Crystal record: BaSr2Nb3O9 (P-3m1)

BaSr2Nb3O9 was modelled from SrRuO3 (Pm-3m) by replacing Ru by Nb, then replacing 33.3% of the Sr by Ba in an ordered pattern.

How was it computed?
We optimised the atoms and lattice with plane-wave PBEsol in Quantum ESPRESSO, keeping the symmetry. For comparison we relaxed it with the machine-learned potential MACE-MPA-0.

Computing times, on virtual CPUs of a shared server
Method | k-points | One run
PBEsol (Quantum ESPRESSO) | 7×7×5 | 1.7 min on 6 CPUs
r2SCAN (VASP) | 7×7×5 | not given
MACE-MPA-0 | n/a | under 1 s on 1 CPU
One run is the wall time to compute the 15-atom cell from scratch, at fixed geometry with those k-points, plus any analysis of its bands, orbitals and charges, which differs between methods.

The density of states is a broadened average over interpolated bands, and can be 20% or more from the value at the Fermi level itself. The k-mesh alone can make changes of about 3% in the density of states, so its trend here is hardly resolved.

Where are the atoms?
The crystal is trigonal (P-3m1). Its primitive cell in POSCAR format:
BaSr2Nb3O9
1.0
4.0407 0 4.0407
0 4.0407 4.0407
-4.0361 -4.0361 4.0361
O Ba Sr Nb
9 1 2 3
Direct
0.3333 0.8333 0.8333
0.6697 0.1652 0.1702
0.997 0.5015 0.4965
0.1652 0.1652 0.1702
0.5015 0.5015 0.4965
0.8333 0.8333 0.8333
0.8333 0.3333 0.8333
0.1652 0.6697 0.1702
0.5015 0.997 0.4965
0.3333 0.3333 0.8333
0.6667 0.6667 0.1708
0 0 0.4958
0 0 0.0006
0.3333 0.3333 0.3333
0.6667 0.6667 0.6661

What does the calculation predict?
Property | PBEsol | MACE-MPA-0
Formation energy (eV/atom) | −2.956 | −2.912
Volume per atom (Å³) | 13.18 | 13.81
Bulk modulus (GPa) | n/a | 165
Density of states within 0.4 eV of E_F (states/eV per atom) | 0.24 | n/a

It has no band gap in PBEsol, and the states at the Fermi level are mainly Nb d.

What is known of its stability?
At 0 K, MACE-MPA-0 finds it unstable, with imaginary vibration at the zone centre (down to 36i cm⁻¹).